Relaxed structures: Ge6SSe3Te2

In Ge6SSe3Te2, every Ge atom was replaced by Cd, Sn or Pb. Each began in the structure of Ge6SSe3Te2, and the atoms and the lattice relaxed within its symmetry.

Ge6SSe3Te2 (Cm), relaxed in RPBE (GPAW):
{"group": "Cm", "cell": {"a": 7.823, "b": 4.061, "c": 19.966, "beta": 94.03}, "sites": [["Ge", "2a", 0.011, 0, 0.4878], ["Ge", "2a", 0.0167, 0, 0.9997], ["Ge", "2a", 0.1816, 0.5, 0.6677], ["Ge", "2a", 0.1819, 0.5, 0.1625], ["Ge", "2a", 0.3472, 0, 0.3256], ["Ge", "2a", 0.3574, 0, 0.8482], ["S", "2a", 0.1118, 0.5, 0.9314], ["Se", "2a", 0.1173, 0.5, 0.4136], ["Se", "2a", 0.2861, 0, 0.0875], ["Se", "2a", 0.4514, 0.5, 0.2507], ["Te", "2a", 0.299, 0, 0.5834], ["Te", "2a", 0.4705, 0.5, 0.7629]]}

Ge6SSe3Te2 (Cm), relaxed in r2SCAN (our DFT code):
{"group": "Cm", "cell": {"a": 7.671, "b": 3.998, "c": 19.542, "beta": 93.88}, "sites": [["Ge", "2a", 0.0105, 0, 0.4871], ["Ge", "2a", 0.0162, 0, 0.0002], ["Ge", "2a", 0.1813, 0.5, 0.1624], ["Ge", "2a", 0.1817, 0.5, 0.6681], ["Ge", "2a", 0.3462, 0, 0.3251], ["Ge", "2a", 0.3572, 0, 0.8499], ["S", "2a", 0.1135, 0.5, 0.9319], ["Se", "2a", 0.1174, 0.5, 0.4124], ["Se", "2a", 0.2867, 0, 0.0872], ["Se", "2a", 0.4517, 0.5, 0.25], ["Te", "2a", 0.2991, 0, 0.5828], ["Te", "2a", 0.4705, 0.5, 0.7639]]}

Pb6SSe3Te2 (P3m1), relaxed in RPBE (GPAW):
{"group": "P3m1", "cell": {"a": 4.493, "c": 22.483}, "sites": [["Pb", "1a", 0, 0, 0.0024], ["Pb", "1a", 0, 0, 0.515], ["Pb", "1b", "1/3", "2/3", 0.153], ["Pb", "1b", "1/3", "2/3", 0.677], ["Pb", "1c", "2/3", "1/3", 0.3341], ["Pb", "1c", "2/3", "1/3", 0.8395], ["S", "1c", "2/3", "1/3", 0.0662], ["Se", "1a", 0, 0, 0.7473], ["Se", "1b", "1/3", "2/3", 0.91], ["Se", "1c", "2/3", "1/3", 0.5849], ["Te", "1a", 0, 0, 0.2345], ["Te", "1b", "1/3", "2/3", 0.4152]]}

Sn6SSe3Te2 (Cm), held on the lattice of Ge6SSe3Te2, relaxed in PBEsol (our DFT code):
{"group": "Cm", "cell": {"a": 7.135, "b": 3.984, "c": 19.424, "beta": 91.19}, "sites": [["S", "2a", 0.1529, 0.5, 0.9298], ["Se", "2a", 0.1524, 0.5, 0.4068], ["Se", "2a", 0.3196, 0, 0.0829], ["Se", "2a", 0.486, 0.5, 0.2453], ["Sn", "2a", 0.1524, 0.5, 0.6728], ["Sn", "2a", 0.153, 0.5, 0.1641], ["Sn", "2a", 0.3192, 0, 0.8583], ["Sn", "2a", 0.3194, 0, 0.326], ["Sn", "2a", 0.4858, 0.5, 0.4871], ["Sn", "2a", 0.4863, 0.5, 0.002], ["Te", "2a", 0.319, 0, 0.5799], ["Te", "2a", 0.486, 0.5, 0.7659]]}
